Relaxed structures: BaAgSi

Films of BaAgSi with (11-20) faces were cut to different thicknesses. Each has the bulk's composition, and bare surfaces. Indices refer to the conventional cell of the ordered crystal (P63/mmc). The in-plane lattice was held at the bulk's, and all atoms relaxed.

BaAgSi (P63/mmc), relaxed in PBEsol:
{"group": "P6_3/mmc", "cell": {"a": 4.375, "c": 9.729}, "sites": [["Ag", "2c", "1/3", "2/3", 0.25], ["Ba", "2a", 0, 0, 0], ["Si", "2d", "1/3", "2/3", 0.75]]}

BaAgSi (P63/mmc), relaxed in r2SCAN+SOC:
{"group": "P6_3/mmc", "cell": {"a": 4.43, "c": 9.893}, "sites": [["Ag", "2c", "1/3", "2/3", 0.25], ["Ba", "2a", 0, 0, 0], ["Si", "2d", "1/3", "2/3", 0.75]]}

The (11-20) surface of BaAgSi (P63/mmc), 4.4 Å film, relaxed in r2SCAN:
12
Lattice="9.8966 0 0 0 7.6759 0 0 0 15.1873" pbc="T T F"
Ba 0 3.838 6.401
Ba 4.948 3.838 6.401
Ag 7.422 0.89 6.456
Ag 2.474 6.786 6.456
Si 2.474 1.503 6.847
Si 7.422 6.173 6.847
Si 7.422 2.335 8.341
Si 2.474 5.341 8.341
Ag 2.474 2.948 8.732
Ag 7.422 4.728 8.732
Ba 0 0 8.786
Ba 4.948 0 8.786

The (11-20) surface of BaAgSi (P63/mmc), 4.4 Å film, relaxed in PBEsol:
12
Lattice="9.7286 0 0 0 7.5769 0 0 0 15.1873" pbc="T T F"
Ba 0 3.788 6.431
Ba 4.864 3.788 6.431
Ag 7.296 0.925 6.485
Ag 2.432 6.652 6.485
Si 2.432 1.473 6.771
Si 7.296 6.104 6.771
Si 7.296 2.315 8.417
Si 2.432 5.262 8.417
Ag 2.432 2.863 8.703
Ag 7.296 4.714 8.703
Ba 0 0 8.756
Ba 4.864 0 8.756

The (11-20) surface of BaAgSi (P63/mmc), 4.4 Å film, relaxed in r2SCAN+SOC:
12
Lattice="9.8931 0 0 0 7.6734 0 0 0 15.1873" pbc="T T F"
Ba 0 3.837 6.4
Ba 4.947 3.837 6.4
Ag 7.42 0.891 6.46
Ag 2.473 6.782 6.46
Si 2.473 1.501 6.844
Si 7.42 6.172 6.844
Si 7.42 2.335 8.343
Si 2.473 5.338 8.343
Ag 2.473 2.945 8.728
Ag 7.42 4.728 8.728
Ba 0 0 8.787
Ba 4.947 0 8.787

The (11-20) surface of BaAgSi (P63/mmc), 6.6 Å film, relaxed in r2SCAN:
18
Lattice="9.8966 0 0 0 7.6759 0 0 0 17.3745" pbc="T T F"
Ba 0 3.838 6.467
Ba 4.948 3.838 6.467
Si 2.474 1.363 6.575
Si 7.422 6.313 6.575
Ag 7.422 1.092 6.773
Ag 2.474 6.584 6.773
Ba 0 0 8.687
Ba 4.948 0 8.687
Ag 2.474 2.535 8.687
Si 7.422 2.7 8.687
Si 2.474 4.976 8.687
Ag 7.422 5.14 8.687
Ag 7.422 1.092 10.601
Ag 2.474 6.584 10.601
Si 2.474 1.363 10.799
Si 7.422 6.313 10.799
Ba 0 3.838 10.908
Ba 4.948 3.838 10.908

The (11-20) surface of BaAgSi (P63/mmc), 6.6 Å film, relaxed in PBEsol:
18
Lattice="9.7286 0 0 0 7.5769 0 0 0 17.3745" pbc="T T F"
Ba 0 3.788 6.485
Ba 4.864 3.788 6.485
Si 2.432 1.347 6.566
Si 7.296 6.23 6.566
Ag 7.296 1.09 6.771
Ag 2.432 6.487 6.771
Ba 0 0 8.687
Ba 4.864 0 8.687
Ag 2.432 2.486 8.687
Si 7.296 2.669 8.687
Si 2.432 4.908 8.687
Ag 7.296 5.091 8.687
Ag 7.296 1.09 10.603
Ag 2.432 6.487 10.603
Si 2.432 1.347 10.808
Si 7.296 6.23 10.808
Ba 0 3.788 10.89
Ba 4.864 3.788 10.89

The (11-20) surface of BaAgSi (P63/mmc), 6.6 Å film, relaxed in r2SCAN+SOC:
18
Lattice="9.8931 0 0 0 7.6734 0 0 0 17.3745" pbc="T T F"
Ba 0 3.837 6.466
Ba 4.947 3.837 6.466
Si 2.473 1.362 6.576
Si 7.42 6.311 6.576
Ag 7.42 1.092 6.773
Ag 2.473 6.581 6.773
Ba 0 0 8.687
Ba 4.947 0 8.687
Ag 2.473 2.535 8.687
Si 7.42 2.698 8.687
Si 2.473 4.975 8.687
Ag 7.42 5.138 8.687
Ag 7.42 1.092 10.601
Ag 2.473 6.581 10.601
Si 2.473 1.362 10.798
Si 7.42 6.311 10.798
Ba 0 3.837 10.908
Ba 4.947 3.837 10.908

The (11-20) surface of BaAgSi (P63/mmc), 8.7 Å film, relaxed in r2SCAN:
24
Lattice="9.8966 0 0 0 7.6759 0 0 0 19.5618" pbc="T T F"
Ba 0 3.838 6.416
Ba 4.948 3.838 6.416
Si 2.474 1.462 6.507
Si 7.422 6.214 6.507
Ag 7.422 1.008 6.716
Ag 2.474 6.668 6.716
Si 7.422 2.623 8.641
Si 2.474 5.053 8.641
Ba 0 0 8.675
Ba 4.948 0 8.675
Ag 2.474 2.535 8.733
Ag 7.422 5.14 8.733
Ag 7.422 1.303 10.829
Ag 2.474 6.373 10.829
Si 2.474 1.215 10.92
Ba 0 3.838 10.887
Ba 4.948 3.838 10.887
Si 7.422 6.461 10.92
Ag 2.474 2.83 12.846
Ag 7.422 4.846 12.846
Ba 0 0 13.146
Ba 4.948 0 13.146
Si 7.422 2.376 13.055
Si 2.474 5.3 13.055

The (11-20) surface of BaAgSi (P63/mmc), 8.7 Å film, relaxed in PBEsol:
24
Lattice="9.7286 0 0 0 7.5769 0 0 0 19.5618" pbc="T T F"
Si 2.432 1.438 6.538
Ba 0 3.788 6.463
Ba 4.864 3.788 6.463
Si 7.296 6.139 6.538
Ag 7.296 1.011 6.728
Ag 2.432 6.566 6.728
Ba 0 0 8.687
Ba 4.864 0 8.687
Si 7.296 2.588 8.651
Si 2.432 4.989 8.651
Ag 2.432 2.5 8.75
Ag 7.296 5.077 8.75
Ag 7.296 1.289 10.812
Ag 2.432 6.288 10.812
Si 2.432 1.201 10.911
Ba 0 3.788 10.875
Ba 4.864 3.788 10.875
Si 7.296 6.376 10.911
Ag 2.432 2.778 12.833
Ag 7.296 4.799 12.833
Si 7.296 2.351 13.024
Si 2.432 5.226 13.024
Ba 0 0 13.099
Ba 4.864 0 13.099

The (11-20) surface of BaAgSi (P63/mmc), 8.7 Å film, relaxed in r2SCAN+SOC:
24
Lattice="9.8931 0 0 0 7.6734 0 0 0 19.5618" pbc="T T F"
Ba 0 3.837 6.416
Ba 4.947 3.837 6.416
Si 2.473 1.459 6.51
Si 7.42 6.214 6.51
Ag 7.42 1.01 6.715
Ag 2.473 6.663 6.715
Si 7.42 2.621 8.642
Si 2.473 5.053 8.642
Ba 0 0 8.673
Ba 4.947 0 8.673
Ag 2.473 2.536 8.734
Ag 7.42 5.137 8.734
Ag 7.42 1.301 10.828
Ag 2.473 6.373 10.828
Si 2.473 1.216 10.92
Ba 0 3.837 10.888
Ba 4.947 3.837 10.888
Si 7.42 6.457 10.92
Ag 2.473 2.827 12.847
Ag 7.42 4.847 12.847
Ba 0 0 13.145
Ba 4.947 0 13.145
Si 7.42 2.378 13.051
Si 2.473 5.296 13.051

The (11-20) surface of BaAgSi (P63/mmc), 10.9 Å film, relaxed in r2SCAN:
30
Lattice="9.8966 0 0 0 7.6759 0 0 0 21.7491" pbc="T T F"
Ba 0 3.838 6.418
Ba 4.948 3.838 6.418
Si 2.474 1.448 6.523
Si 7.422 6.228 6.523
Ag 7.422 1.007 6.726
Ag 2.474 6.668 6.726
Si 7.422 2.597 8.634
Si 2.474 5.078 8.634
Ba 0 0 8.689
Ba 4.948 0 8.689
Ag 2.474 2.575 8.713
Ag 7.422 5.101 8.713
Si 2.474 1.265 10.875
Ag 7.422 1.334 10.875
Ba 0 3.838 10.875
Ba 4.948 3.838 10.875
Ag 2.474 6.342 10.875
Si 7.422 6.411 10.875
Ag 2.474 2.575 13.036
Ag 7.422 5.101 13.036
Ba 0 0 13.06
Ba 4.948 0 13.06
Si 7.422 2.597 13.115
Si 2.474 5.078 13.115
Ag 7.422 1.007 15.023
Ag 2.474 6.668 15.023
Si 2.474 1.448 15.226
Si 7.422 6.228 15.226
Ba 0 3.838 15.331
Ba 4.948 3.838 15.331

The (11-20) surface of BaAgSi (P63/mmc), 10.9 Å film, relaxed in PBEsol:
30
Lattice="9.7286 0 0 0 7.5769 0 0 0 21.7491" pbc="T T F"
Ba 0 3.788 6.475
Ba 4.864 3.788 6.475
Si 2.432 1.42 6.553
Si 7.296 6.157 6.553
Ag 7.296 1.014 6.754
Ag 2.432 6.563 6.754
Ba 0 0 8.717
Ba 4.864 0 8.717
Ag 2.432 2.536 8.73
Si 7.296 2.567 8.671
Si 2.432 5.01 8.671
Ag 7.296 5.041 8.73
Si 2.432 1.249 10.875
Ag 7.296 1.307 10.875
Ba 0 3.788 10.875
Ba 4.864 3.788 10.875
Ag 2.432 6.27 10.875
Si 7.296 6.328 10.875
Ba 0 0 13.032
Ba 4.864 0 13.032
Ag 2.432 2.536 13.019
Ag 7.296 5.041 13.019
Si 7.296 2.567 13.078
Si 2.432 5.01 13.078
Ag 7.296 1.014 14.995
Ag 2.432 6.563 14.995
Si 2.432 1.42 15.197
Si 7.296 6.157 15.197
Ba 0 3.788 15.274
Ba 4.864 3.788 15.274

The (11-20) surface of BaAgSi (P63/mmc), 10.9 Å film, relaxed in r2SCAN+SOC:
30
Lattice="9.8931 0 0 0 7.6734 0 0 0 21.7491" pbc="T T F"
Ba 0 3.837 6.419
Ba 4.947 3.837 6.419
Si 2.473 1.445 6.525
Si 7.42 6.228 6.525
Ag 7.42 1.009 6.728
Ag 2.473 6.665 6.728
Si 7.42 2.597 8.636
Si 2.473 5.077 8.636
Ba 0 0 8.69
Ba 4.947 0 8.69
Ag 2.473 2.574 8.713
Ag 7.42 5.1 8.713
Si 2.473 1.265 10.875
Ag 7.42 1.333 10.875
Ba 0 3.837 10.875
Ba 4.947 3.837 10.875
Ag 2.473 6.341 10.875
Si 7.42 6.408 10.875
Ag 2.473 2.574 13.036
Ag 7.42 5.1 13.036
Ba 0 0 13.059
Ba 4.947 0 13.059
Si 7.42 2.597 13.113
Si 2.473 5.077 13.113
Ag 7.42 1.009 15.021
Ag 2.473 6.665 15.021
Si 2.473 1.445 15.225
Si 7.42 6.228 15.225
Ba 0 3.837 15.33
Ba 4.947 3.837 15.33
